Relaxed structures: Sc2ZnGeN4

In Sc2ZnGeN4, every Sc atom was replaced by Al, Ga, Y or In. Each began in the structure of Sc2ZnGeN4, and the atoms and the lattice relaxed within its symmetry.

Sc2ZnGeN4 (I-4), relaxed in AM05 (VASP):
{"group": "I-4", "cell": {"a": 4.689, "c": 9.362}, "sites": [["Ge", "2a", 0, 0, 0], ["N", "8g", 0.2306, 0.2343, 0.1185], ["Sc", "2b", 0, 0, 0.5], ["Sc", "2d", 0, 0.5, 0.75], ["Zn", "2c", 0, 0.5, 0.25]]}

Sc2ZnGeN4 (I-4), relaxed in r2SCAN+D3(BJ)-ATM (our DFT code):
{"group": "I-4", "cell": {"a": 4.678, "c": 9.326}, "sites": [["Ge", "2a", 0, 0, 0], ["N", "8g", 0.2281, 0.2321, 0.1176], ["Sc", "2b", 0, 0, 0.5], ["Sc", "2d", 0, 0.5, 0.75], ["Zn", "2c", 0, 0.5, 0.25]]}

Sc2ZnGeN4 (I-4), relaxed in LDA (CP2K):
{"group": "I-4", "cell": {"a": 4.634, "c": 9.219}, "sites": [["Ge", "2a", 0, 0, 0], ["N", "8g", 0.228, 0.232, 0.1175], ["Sc", "2b", 0, 0, 0.5], ["Sc", "2d", 0, 0.5, 0.75], ["Zn", "2c", 0, 0.5, 0.25]]}

Al2ZnGeN4 (I-4), relaxed in HSE06 (our DFT code):
{"group": "I-4", "cell": {"a": 4.418, "c": 8.878}, "sites": [["Al", "2b", 0, 0, 0.5], ["Al", "2d", 0, 0.5, 0.75], ["Ge", "2a", 0, 0, 0], ["N", "8g", 0.2326, 0.7379, 0.8816], ["Zn", "2c", 0, 0.5, 0.25]]}

Al2ZnGeN4 (I-4), relaxed in PBEsol (our DFT code):
{"group": "I-4", "cell": {"a": 4.42, "c": 8.89}, "sites": [["Al", "2b", 0, 0, 0.5], ["Al", "2d", 0, 0.5, 0.75], ["Ge", "2a", 0, 0, 0], ["N", "8g", 0.2344, 0.7389, 0.8808], ["Zn", "2c", 0, 0.5, 0.25]]}

Al2ZnGeN4 (I-4), relaxed in r2SCAN (our DFT code):
{"group": "I-4", "cell": {"a": 4.419, "c": 8.88}, "sites": [["Al", "2b", 0, 0, 0.5], ["Al", "2d", 0, 0.5, 0.75], ["Ge", "2a", 0, 0, 0], ["N", "8g", 0.2334, 0.7379, 0.8813], ["Zn", "2c", 0, 0.5, 0.25]]}

Al2ZnGeN4 (I-4), relaxed in AM05 (VASP):
{"group": "I-4", "cell": {"a": 4.432, "c": 8.912}, "sites": [["Al", "2b", 0, 0, 0.5], ["Al", "2d", 0, 0.5, 0.75], ["Ge", "2a", 0, 0, 0], ["N", "8g", 0.2357, 0.7371, 0.8803], ["Zn", "2c", 0, 0.5, 0.25]]}

Al2ZnGeN4 (I-4), relaxed in r2SCAN+D3(BJ)-ATM (our DFT code):
{"group": "I-4", "cell": {"a": 4.409, "c": 8.86}, "sites": [["Al", "2b", 0, 0, 0.5], ["Al", "2d", 0, 0.5, 0.75], ["Ge", "2a", 0, 0, 0], ["N", "8g", 0.2335, 0.2621, 0.8812], ["Zn", "2c", 0, 0.5, 0.25]]}

Al2ZnGeN4 (I-4), relaxed in LDA (CP2K):
{"group": "I-4", "cell": {"a": 4.376, "c": 8.795}, "sites": [["Al", "2b", 0, 0, 0.5], ["Al", "2d", 0, 0.5, 0.75], ["Ge", "2a", 0, 0, 0], ["N", "8g", 0.2329, 0.7396, 0.8814], ["Zn", "2c", 0, 0.5, 0.25]]}

Ga2ZnGeN4 (I-4), relaxed in HSE06 (our DFT code):
{"group": "I-4", "cell": {"a": 4.485, "c": 9.021}, "sites": [["Ga", "2b", 0, 0, 0.5], ["Ga", "2d", 0, 0.5, 0.75], ["Ge", "2a", 0, 0, 0], ["N", "8g", 0.2329, 0.7498, 0.8814], ["Zn", "2c", 0, 0.5, 0.25]]}

Ga2ZnGeN4 (I-4), relaxed in PBEsol (our DFT code):
{"group": "I-4", "cell": {"a": 4.483, "c": 9.013}, "sites": [["Ga", "2b", 0, 0, 0.5], ["Ga", "2d", 0, 0.5, 0.75], ["Ge", "2a", 0, 0, 0], ["N", "8g", 0.235, 0.2497, 0.8805], ["Zn", "2c", 0, 0.5, 0.25]]}

Ga2ZnGeN4 (I-4), relaxed in r2SCAN (our DFT code):
{"group": "I-4", "cell": {"a": 4.484, "c": 9.017}, "sites": [["Ga", "2b", 0, 0, 0.5], ["Ga", "2d", 0, 0.5, 0.75], ["Ge", "2a", 0, 0, 0], ["N", "8g", 0.2338, 0.75, 0.881], ["Zn", "2c", 0, 0.5, 0.25]]}

Ga2ZnGeN4 (I-4), relaxed in AM05 (VASP):
{"group": "I-4", "cell": {"a": 4.494, "c": 9.031}, "sites": [["Ga", "2b", 0, 0, 0.5], ["Ga", "2d", 0, 0.5, 0.75], ["Ge", "2a", 0, 0, 0], ["N", "8g", 0.2363, 0.748, 0.88], ["Zn", "2c", 0, 0.5, 0.25]]}

Ga2ZnGeN4 (I-4), relaxed in r2SCAN+D3(BJ)-ATM (our DFT code):
{"group": "I-4", "cell": {"a": 4.475, "c": 8.998}, "sites": [["Ga", "2b", 0, 0, 0.5], ["Ga", "2d", 0, 0.5, 0.75], ["Ge", "2a", 0, 0, 0], ["N", "8g", 0.234, 0.75, 0.881], ["Zn", "2c", 0, 0.5, 0.25]]}

Ga2ZnGeN4 (I-4), relaxed in LDA (CP2K):
{"group": "I-4", "cell": {"a": 4.45, "c": 8.945}, "sites": [["Ga", "2b", 0, 0, 0.5], ["Ga", "2d", 0, 0.5, 0.75], ["Ge", "2a", 0, 0, 0], ["N", "8g", 0.2336, 0.7526, 0.8811], ["Zn", "2c", 0, 0.5, 0.25]]}

Y2ZnGeN4 (I-4), relaxed in PBEsol (our DFT code):
{"group": "I-4", "cell": {"a": 4.921, "c": 9.442}, "sites": [["Ge", "2a", 0, 0, 0], ["N", "8g", 0.2057, 0.2331, 0.1177], ["Y", "2b", 0, 0, 0.5], ["Y", "2d", 0, 0.5, 0.75], ["Zn", "2c", 0, 0.5, 0.25]]}

Y2ZnGeN4 (I-4), relaxed in r2SCAN (our DFT code):
{"group": "I-4", "cell": {"a": 4.946, "c": 9.46}, "sites": [["Ge", "2a", 0, 0, 0], ["N", "8g", 0.2044, 0.2318, 0.1172], ["Y", "2b", 0, 0, 0.5], ["Y", "2d", 0, 0.5, 0.75], ["Zn", "2c", 0, 0.5, 0.25]]}

Y2ZnGeN4 (I-4), relaxed in AM05 (VASP):
{"group": "I-4", "cell": {"a": 4.922, "c": 9.525}, "sites": [["Ge", "2a", 0, 0, 0], ["N", "8g", 0.2077, 0.234, 0.1182], ["Y", "2b", 0, 0, 0.5], ["Y", "2d", 0, 0.5, 0.75], ["Zn", "2c", 0, 0.5, 0.25]]}

Y2ZnGeN4 (I-4), relaxed in r2SCAN+D3(BJ)-ATM (our DFT code):
{"group": "I-4", "cell": {"a": 4.941, "c": 9.409}, "sites": [["Ge", "2a", 0, 0, 0], ["N", "8g", 0.2042, 0.7679, 0.1173], ["Y", "2b", 0, 0, 0.5], ["Y", "2d", 0, 0.5, 0.75], ["Zn", "2c", 0, 0.5, 0.25]]}

Y2ZnGeN4 (I-4), relaxed in LDA (CP2K):
{"group": "I-4", "cell": {"a": 4.882, "c": 9.321}, "sites": [["Ge", "2a", 0, 0, 0], ["N", "8g", 0.2046, 0.2321, 0.1172], ["Y", "2b", 0, 0, 0.5], ["Y", "2d", 0, 0.5, 0.75], ["Zn", "2c", 0, 0.5, 0.25]]}

In2ZnGeN4 (I-4), relaxed in HSE06 (our DFT code):
{"group": "I-4", "cell": {"a": 4.744, "c": 9.434}, "sites": [["Ge", "2a", 0, 0, 0], ["In", "2b", 0, 0, 0.5], ["In", "2d", 0, 0.5, 0.75], ["N", "8g", 0.2167, 0.2322, 0.1179], ["Zn", "2c", 0, 0.5, 0.25]]}

In2ZnGeN4 (I-4), relaxed in PBEsol (our DFT code):
{"group": "I-4", "cell": {"a": 4.745, "c": 9.413}, "sites": [["Ge", "2a", 0, 0, 0], ["In", "2b", 0, 0, 0.5], ["In", "2d", 0, 0.5, 0.75], ["N", "8g", 0.2147, 0.2348, 0.119], ["Zn", "2c", 0, 0.5, 0.25]]}

In2ZnGeN4 (I-4), relaxed in r2SCAN (our DFT code):
{"group": "I-4", "cell": {"a": 4.754, "c": 9.427}, "sites": [["Ge", "2a", 0, 0, 0], ["In", "2b", 0, 0, 0.5], ["In", "2d", 0, 0.5, 0.75], ["N", "8g", 0.2147, 0.7666, 0.1184], ["Zn", "2c", 0, 0.5, 0.25]]}

In2ZnGeN4 (I-4), relaxed in AM05 (VASP):
{"group": "I-4", "cell": {"a": 4.758, "c": 9.452}, "sites": [["Ge", "2a", 0, 0, 0], ["In", "2b", 0, 0, 0.5], ["In", "2d", 0, 0.5, 0.75], ["N", "8g", 0.2166, 0.2359, 0.1195], ["Zn", "2c", 0, 0.5, 0.25]]}

In2ZnGeN4 (I-4), relaxed in r2SCAN+D3(BJ)-ATM (our DFT code):
{"group": "I-4", "cell": {"a": 4.744, "c": 9.404}, "sites": [["Ge", "2a", 0, 0, 0], ["In", "2b", 0, 0, 0.5], ["In", "2d", 0, 0.5, 0.75], ["N", "8g", 0.2146, 0.2336, 0.1184], ["Zn", "2c", 0, 0.5, 0.25]]}

In2ZnGeN4 (I-4), relaxed in LDA (CP2K):
{"group": "I-4", "cell": {"a": 4.712, "c": 9.329}, "sites": [["Ge", "2a", 0, 0, 0], ["In", "2b", 0, 0, 0.5], ["In", "2d", 0, 0.5, 0.75], ["N", "8g", 0.2125, 0.2335, 0.1184], ["Zn", "2c", 0, 0.5, 0.25]]}

Y2ZnGeN4 (I-4), held on the lattice of Sc2ZnGeN4, relaxed in HSE06 (our DFT code):
{"group": "I-4", "cell": {"a": 4.685, "c": 9.368}, "sites": [["Ge", "2a", 0, 0, 0], ["N", "8g", 0.202, 0.2349, 0.1183], ["Y", "2b", 0, 0, 0.5], ["Y", "2d", 0, 0.5, 0.75], ["Zn", "2c", 0, 0.5, 0.25]]}

Y2ZnGeN4 (I-4), held on the lattice of Sc2ZnGeN4, relaxed in PBEsol (our DFT code):
{"group": "I-4", "cell": {"a": 4.673, "c": 9.318}, "sites": [["Ge", "2a", 0, 0, 0], ["N", "8g", 0.2012, 0.2372, 0.1192], ["Y", "2b", 0, 0, 0.5], ["Y", "2d", 0, 0.5, 0.75], ["Zn", "2c", 0, 0.5, 0.25]]}

Y2ZnGeN4 (I-4), held on the lattice of Sc2ZnGeN4, relaxed in r2SCAN (our DFT code):
{"group": "I-4", "cell": {"a": 4.688, "c": 9.351}, "sites": [["Ge", "2a", 0, 0, 0], ["N", "8g", 0.2, 0.2361, 0.1188], ["Y", "2b", 0, 0, 0.5], ["Y", "2d", 0, 0.5, 0.75], ["Zn", "2c", 0, 0.5, 0.25]]}

Y2ZnGeN4 (I-4), held on the lattice of Sc2ZnGeN4, relaxed in AM05 (VASP):
{"group": "I-4", "cell": {"a": 4.689, "c": 9.363}, "sites": [["Ge", "2a", 0, 0, 0], ["N", "8g", 0.2037, 0.2383, 0.1198], ["Y", "2b", 0, 0, 0.5], ["Y", "2d", 0, 0.5, 0.75], ["Zn", "2c", 0, 0.5, 0.25]]}

Y2ZnGeN4 (I-4), held on the lattice of Sc2ZnGeN4, relaxed in r2SCAN+D3(BJ)-ATM (our DFT code):
{"group": "I-4", "cell": {"a": 4.678, "c": 9.326}, "sites": [["Ge", "2a", 0, 0, 0], ["N", "8g", 0.1998, 0.2363, 0.1188], ["Y", "2b", 0, 0, 0.5], ["Y", "2d", 0, 0.5, 0.75], ["Zn", "2c", 0, 0.5, 0.25]]}

Y2ZnGeN4 (I-4), held on the lattice of Sc2ZnGeN4, relaxed in LDA (CP2K):
{"group": "I-4", "cell": {"a": 4.634, "c": 9.219}, "sites": [["Ge", "2a", 0, 0, 0], ["N", "8g", 0.2002, 0.2357, 0.1185], ["Y", "2b", 0, 0, 0.5], ["Y", "2d", 0, 0.5, 0.75], ["Zn", "2c", 0, 0.5, 0.25]]}
